Relaxed structures: InAl2S3

In InAl2S3, a fraction x of the S atoms was replaced by Se. Every composition used one cell of 12 atoms with 6 of these sites, and the atoms and the lattice relaxed.

InAl2S3 (C2/m), relaxed in r2SCAN+rVV10:
{"group": "C2/m", "cell": {"a": 16.901, "b": 3.627, "c": 9.488, "beta": 102.65}, "sites": [["Al", "4i", 0.0705, 0.5, 0.0861], ["Al", "4i", 0.1225, 0, 0.4333], ["In", "4i", 0.2492, 0.5, 0.6833], ["S", "4i", 0.049, 0.5, 0.3287], ["S", "4i", 0.1431, 0, 0.677], ["S", "4i", 0.1517, 0, 0.0622]]}

InAl2SeS2 (C2/m), relaxed in rVV10:
{"group": "C2/m", "cell": {"a": 17.245, "b": 3.721, "c": 9.649, "beta": 102.19}, "sites": [["Al", "4i", 0.0693, 0.5, 0.083], ["Al", "4i", 0.1201, 0, 0.4299], ["In", "4i", 0.2486, 0, 0.315], ["S", "4i", 0.0494, 0.5, 0.326], ["S", "4i", 0.1485, 0, 0.0601], ["Se", "4i", 0.1383, 0, 0.6866]]}

InAl2SeS2 (C2/m), relaxed in HSE06+D3(BJ):
{"group": "C2/m", "cell": {"a": 16.792, "b": 3.634, "c": 9.427, "beta": 102.17}, "sites": [["Al", "4i", 0.0698, 0.5, 0.0863], ["Al", "4i", 0.122, 0, 0.4308], ["In", "4i", 0.2494, 0.5, 0.6854], ["S", "4i", 0.0486, 0.5, 0.3277], ["S", "4i", 0.151, 0, 0.0631], ["Se", "4i", 0.1375, 0, 0.6883]]}

In2Al4Se3S3 (Cm), relaxed in rVV10:
{"group": "Cm", "cell": {"a": 17.182, "b": 3.762, "c": 9.775, "beta": 102.63}, "sites": [["Al", "2a", 0.0735, 0.5, 0.0801], ["Al", "2a", 0.1196, 0, 0.4236], ["Al", "2a", 0.3781, 0.5, 0.5748], ["Al", "2a", 0.4336, 0, 0.9166], ["In", "2a", 0.2481, 0.5, 0.6838], ["In", "2a", 0.2504, 0, 0.3168], ["S", "2a", 0.0506, 0.5, 0.3178], ["S", "2a", 0.1527, 0, 0.0603], ["S", "2a", 0.4491, 0, 0.6762], ["Se", "2a", 0.1343, 0, 0.6765], ["Se", "2a", 0.3461, 0.5, 0.9514], ["Se", "2a", 0.3639, 0.5, 0.322]]}

In2Al4Se3S3 (Cm), relaxed in r2SCAN+rVV10:
{"group": "Cm", "cell": {"a": 17.178, "b": 3.71, "c": 9.783, "beta": 104.13}, "sites": [["Al", "2a", 0.0734, 0.5, 0.0837], ["Al", "2a", 0.1219, 0, 0.4227], ["Al", "2a", 0.376, 0.5, 0.5756], ["Al", "2a", 0.4332, 0, 0.9135], ["In", "2a", 0.2484, 0.5, 0.6811], ["In", "2a", 0.2501, 0, 0.3191], ["S", "2a", 0.0516, 0.5, 0.317], ["S", "2a", 0.1524, 0, 0.0661], ["S", "2a", 0.4479, 0, 0.6772], ["Se", "2a", 0.1374, 0, 0.6731], ["Se", "2a", 0.3469, 0.5, 0.9455], ["Se", "2a", 0.3608, 0.5, 0.3253]]}

In2Al4Se3S3 (Cm), relaxed in HSE06+D3(BJ):
{"group": "Cm", "cell": {"a": 16.753, "b": 3.669, "c": 9.54, "beta": 102.65}, "sites": [["Al", "2a", 0.0739, 0.5, 0.0835], ["Al", "2a", 0.1215, 0, 0.4251], ["Al", "2a", 0.3761, 0.5, 0.5736], ["Al", "2a", 0.4332, 0, 0.9132], ["In", "2a", 0.246, 0.5, 0.6839], ["In", "2a", 0.2523, 0, 0.3166], ["S", "2a", 0.0497, 0.5, 0.3198], ["S", "2a", 0.1549, 0, 0.0634], ["S", "2a", 0.4498, 0, 0.6739], ["Se", "2a", 0.1337, 0, 0.6792], ["Se", "2a", 0.3446, 0.5, 0.9478], ["Se", "2a", 0.3643, 0.5, 0.3199]]}

In2Al4Se5S (Cm), relaxed in rVV10:
{"group": "Cm", "cell": {"a": 17.302, "b": 3.838, "c": 9.921, "beta": 102.87}, "sites": [["Al", "2a", 0.0666, 0.5, 0.0875], ["Al", "2a", 0.1231, 0, 0.423], ["Al", "2a", 0.378, 0.5, 0.5712], ["Al", "2a", 0.4278, 0, 0.9256], ["In", "2a", 0.25, 0.5, 0.6809], ["In", "2a", 0.2512, 0, 0.3131], ["S", "2a", 0.0533, 0.5, 0.3248], ["Se", "2a", 0.1385, 0, 0.6721], ["Se", "2a", 0.1512, 0, 0.0494], ["Se", "2a", 0.3402, 0.5, 0.9496], ["Se", "2a", 0.3627, 0.5, 0.3211], ["Se", "2a", 0.4574, 0, 0.6816]]}

In2Al4Se5S (Cm), relaxed in HSE06+D3(BJ):
{"group": "Cm", "cell": {"a": 16.881, "b": 3.735, "c": 9.674, "beta": 102.98}, "sites": [["Al", "2a", 0.0671, 0.5, 0.0904], ["Al", "2a", 0.125, 0, 0.4243], ["Al", "2a", 0.3759, 0.5, 0.57], ["Al", "2a", 0.4276, 0, 0.9216], ["In", "2a", 0.2479, 0.5, 0.6807], ["In", "2a", 0.2532, 0, 0.3135], ["S", "2a", 0.0523, 0.5, 0.327], ["Se", "2a", 0.138, 0, 0.6747], ["Se", "2a", 0.1528, 0, 0.053], ["Se", "2a", 0.3392, 0.5, 0.9462], ["Se", "2a", 0.3635, 0.5, 0.319], ["Se", "2a", 0.4574, 0, 0.6796]]}

InAl2Se3 (C2/m), relaxed in r2SCAN+rVV10:
{"group": "C2/m", "cell": {"a": 17.453, "b": 3.806, "c": 9.961, "beta": 104.21}, "sites": [["Al", "4i", 0.0686, 0.5, 0.0844], ["Al", "4i", 0.1257, 0, 0.4307], ["In", "4i", 0.2477, 0, 0.3175], ["Se", "4i", 0.0455, 0.5, 0.3255], ["Se", "4i", 0.1456, 0, 0.6779], ["Se", "4i", 0.1525, 0, 0.057]]}
